Relaxed structures: ZrSnPt3Se10

One point defect at a time was put into ZrSnPt3Se10: Se vacancy (site 5 of 10); Pt vacancy (site 2 of 3). The perfect cell has 45 atoms. Its lattice was held, and the atoms relaxed.

ZrSnPt3Se10 (P3m1), relaxed in r2SCAN+D3(BJ)-ATM:
{"group": "P3m1", "cell": {"a": 3.757, "c": 28.43}, "sites": [["Pt", "1a", 0, 0, 0.1833], ["Pt", "1a", 0, 0, 0.8159], ["Pt", "1a", 0, 0, 0.9997], ["Se", "1b", "1/3", "2/3", 0.0449], ["Se", "1b", "1/3", "2/3", 0.2287], ["Se", "1b", "1/3", "2/3", 0.4462], ["Se", "1b", "1/3", "2/3", 0.6667], ["Se", "1b", "1/3", "2/3", 0.8608], ["Se", "1c", "2/3", "1/3", 0.1384], ["Se", "1c", "2/3", "1/3", 0.3338], ["Se", "1c", "2/3", "1/3", 0.5552], ["Se", "1c", "2/3", "1/3", 0.7706], ["Se", "1c", "2/3", "1/3", 0.9546], ["Sn", "1a", 0, 0, 0.3901], ["Zr", "1a", 0, 0, 0.6109]]}

A neutral Se vacancy (site 5 of 10) in ZrSnPt3Se10 (P3m1), 45-atom cell, relaxed in r2SCAN+D3(BJ):
44
Lattice="5.6327 3.252 0 5.6327 -3.252 0 0 0 -28.0169" pbc="T T T"
Se 1.913 -1.066 -26.735
Se 5.668 -1.066 -26.735
Se 3.79 2.186 -26.736
Se 1.865 1.074 -24.159
Se 5.62 1.074 -24.158
Se 9.375 1.074 -24.158
Pt 3.741 -0.011 -22.885
Pt 7.496 -0.011 -22.885
Pt 5.619 3.241 -22.885
Se 5.617 -1.096 -21.596
Se 3.739 2.156 -21.597
Se 7.494 2.156 -21.596
Se 1.757 1.012 -18.707
Se 5.506 1.005 -18.706
Se 9.258 1.01 -18.706
Zr 3.628 -0.076 -17.117
Zr 7.383 -0.076 -17.117
Zr 5.503 3.175 -17.131
Se 5.507 -1.17 -15.546
Se 3.629 2.093 -15.523
Se 7.375 2.098 -15.546
Se 5.602 0.707 -12.548
Se 9.048 1.243 -12.548
Sn 0.168 0.094 -11.457
Sn 3.927 -0.134 -10.697
Sn 7.482 0.212 -10.697
Se 3.944 2.275 -9.609
Se 5.776 -1.147 -9.222
Se 1.897 -0.932 -9.222
Se 3.843 -2.127 -6.418
Se 1.972 1.136 -6.41
Se 5.714 1.136 -6.418
Pt 0.087 0.048 -5.125
Pt 3.842 0.046 -5.125
Pt 7.595 0.048 -5.125
Se 3.84 2.215 -3.856
Se 1.962 -1.039 -3.849
Se 5.716 -1.037 -3.849
Se 3.793 -2.149 -1.28
Se 1.916 1.104 -1.28
Se 5.671 1.104 -1.28
Pt 0.037 0.019 0.001
Pt 3.792 0.019 0
Pt 7.547 0.018 0

A neutral Se vacancy (site 5 of 10) in ZrSnPt3Se10 (P3m1), 45-atom cell, relaxed in rVV10:
44
Lattice="5.7591 3.325 0 5.7591 -3.325 0 0 0 -27.7853" pbc="T T T"
Se 1.959 -1.088 -26.495
Se 5.798 -1.088 -26.495
Se 3.878 2.237 -26.497
Se 1.903 1.096 -23.977
Se 5.743 1.096 -23.976
Se 9.582 1.097 -23.976
Pt 3.822 -0.013 -22.676
Pt 7.661 -0.013 -22.676
Pt 5.741 3.312 -22.676
Se 5.739 -1.123 -21.362
Se 3.819 2.202 -21.363
Se 7.659 2.203 -21.362
Se 1.792 1.032 -18.56
Se 5.625 1.026 -18.558
Se 9.462 1.03 -18.558
Zr 3.706 -0.078 -16.956
Zr 7.547 -0.08 -16.956
Zr 5.623 3.244 -16.965
Se 5.625 -1.198 -15.378
Se 7.536 2.141 -15.378
Se 3.706 2.137 -15.35
Se 5.712 0.721 -12.472
Se 9.242 1.257 -12.472
Sn 0.144 0.08 -11.386
Sn 4.007 -0.122 -10.554
Sn 7.66 0.202 -10.554
Se 4.057 2.34 -9.415
Se 5.897 -1.205 -9.061
Se 1.907 -0.944 -9.061
Se 3.941 -2.166 -6.46
Se 5.856 1.167 -6.46
Se 2.031 1.17 -6.443
Pt 0.101 0.056 -5.139
Pt 3.939 0.053 -5.137
Pt 7.777 0.055 -5.137
Se 2.017 -1.057 -3.832
Se 5.854 -1.054 -3.832
Se 3.939 2.272 -3.844
Se 3.882 -2.194 -1.326
Se 1.963 1.13 -1.325
Se 5.802 1.13 -1.326
Pt 0.041 0.021 -0.018
Pt 3.88 0.021 -0.018
Pt 7.72 0.021 -0.018

A neutral Se vacancy (site 5 of 10) in ZrSnPt3Se10 (P3m1), 45-atom cell, relaxed in r2SCAN+D3(BJ)-ATM:
44
Lattice="5.6349 3.2533 0 5.6349 -3.2533 0 0 0 -28.4299" pbc="T T T"
Pt 0.034 0.017 -28.426
Pt 3.79 0.017 -28.427
Pt 7.547 0.017 -28.427
Se 1.911 -1.068 -27.143
Se 5.667 -1.068 -27.143
Se 3.789 2.185 -27.144
Se 1.868 1.076 -24.478
Se 5.624 1.076 -24.478
Se 9.381 1.076 -24.478
Pt 3.745 -0.009 -23.202
Pt 7.502 -0.009 -23.202
Pt 5.623 3.244 -23.202
Se 5.622 -1.095 -21.912
Se 3.744 2.159 -21.913
Se 7.5 2.159 -21.912
Se 1.762 1.015 -18.954
Se 5.513 1.009 -18.953
Se 9.267 1.013 -18.953
Zr 3.633 -0.074 -17.365
Zr 7.39 -0.074 -17.365
Zr 5.51 3.179 -17.378
Se 5.514 -1.166 -15.791
Se 3.636 2.097 -15.771
Se 7.384 2.101 -15.791
Se 5.61 0.704 -12.731
Se 9.052 1.249 -12.731
Sn 0.17 0.095 -11.63
Sn 3.935 -0.134 -10.878
Sn 7.489 0.218 -10.878
Se 3.946 2.276 -9.79
Se 5.784 -1.14 -9.399
Se 1.907 -0.932 -9.399
Se 3.837 -2.132 -6.505
Se 1.964 1.131 -6.498
Se 5.709 1.132 -6.505
Pt 0.079 0.043 -5.211
Pt 3.835 0.042 -5.212
Pt 7.591 0.043 -5.212
Se 1.956 -1.044 -3.933
Se 5.711 -1.041 -3.933
Se 3.834 2.211 -3.939
Se 3.792 -2.152 -1.279
Se 1.913 1.102 -1.279
Se 5.67 1.102 -1.279

A neutral Pt vacancy (site 2 of 3) in ZrSnPt3Se10 (P3m1), 45-atom cell, relaxed in r2SCAN+D3(BJ):
{"group": "P31m", "cell": {"a": 6.504, "c": 28.017}, "sites": [["Pt", "1a", 0, 0, 0.1781], ["Pt", "1a", 0, 0, 0.995], ["Pt", "2b", "1/3", "2/3", 0.1781], ["Pt", "2b", "1/3", "2/3", 0.8224], ["Pt", "2b", "1/3", "2/3", 0.9948], ["Se", "3c", 0, 0.333, 0.0402], ["Se", "3c", 0, 0.3331, 0.2242], ["Se", "3c", 0, 0.3334, 0.447], ["Se", "3c", 0, 0.3345, 0.6726], ["Se", "3c", 0, 0.3444, 0.8682], ["Se", "3c", 0, 0.6565, 0.7759], ["Se", "3c", 0, 0.6637, 0.9483], ["Se", "3c", 0, 0.6666, 0.1325], ["Se", "3c", 0, 0.6667, 0.3327], ["Se", "3c", 0, 0.6674, 0.5594], ["Sn", "1a", 0, 0, 0.39], ["Sn", "2b", "1/3", "2/3", 0.39], ["Zr", "1a", 0, 0, 0.6164], ["Zr", "2b", "1/3", "2/3", 0.6157]]}

A neutral Pt vacancy (site 2 of 3) in ZrSnPt3Se10 (P3m1), 45-atom cell, relaxed in rVV10:
{"group": "P31m", "cell": {"a": 6.65, "c": 27.785}, "sites": [["Pt", "1a", 0, 0, 0.0038], ["Pt", "1a", 0, 0, 0.8182], ["Pt", "2b", "1/3", "2/3", 0.0037], ["Pt", "2b", "1/3", "2/3", 0.1822], ["Pt", "2b", "1/3", "2/3", 0.8182], ["Se", "3c", 0, 0.3325, 0.4425], ["Se", "3c", 0, 0.3331, 0.6701], ["Se", "3c", 0, 0.3335, 0.8652], ["Se", "3c", 0, 0.3352, 0.2279], ["Se", "3c", 0, 0.3372, 0.0518], ["Se", "3c", 0, 0.6593, 0.1351], ["Se", "3c", 0, 0.6651, 0.3275], ["Se", "3c", 0, 0.6664, 0.5516], ["Se", "3c", 0, 0.667, 0.7708], ["Se", "3c", 0, 0.6673, 0.9569], ["Sn", "1a", 0, 0, 0.6105], ["Sn", "2b", "1/3", "2/3", 0.6106], ["Zr", "1a", 0, 0, 0.3849], ["Zr", "2b", "1/3", "2/3", 0.3856]]}

A neutral Pt vacancy (site 2 of 3) in ZrSnPt3Se10 (P3m1), 45-atom cell, relaxed in r2SCAN+D3(BJ)-ATM:
{"group": "P31m", "cell": {"a": 6.507, "c": 28.43}, "sites": [["Pt", "1a", 0, 0, 0.0053], ["Pt", "1a", 0, 0, 0.8219], ["Pt", "2b", "1/3", "2/3", 0.0056], ["Pt", "2b", "1/3", "2/3", 0.1767], ["Pt", "2b", "1/3", "2/3", 0.822], ["Se", "3c", 0, 0.3327, 0.4403], ["Se", "3c", 0, 0.3333, 0.6662], ["Se", "3c", 0, 0.3333, 0.8669], ["Se", "3c", 0, 0.3356, 0.0513], ["Se", "3c", 0, 0.3495, 0.2237], ["Se", "3c", 0, 0.6539, 0.1313], ["Se", "3c", 0, 0.6657, 0.3288], ["Se", "3c", 0, 0.6666, 0.5536], ["Se", "3c", 0, 0.6667, 0.9607], ["Se", "3c", 0, 0.6668, 0.7765], ["Sn", "1a", 0, 0, 0.6097], ["Sn", "2b", "1/3", "2/3", 0.6097], ["Zr", "1a", 0, 0, 0.3841], ["Zr", "2b", "1/3", "2/3", 0.3847]]}
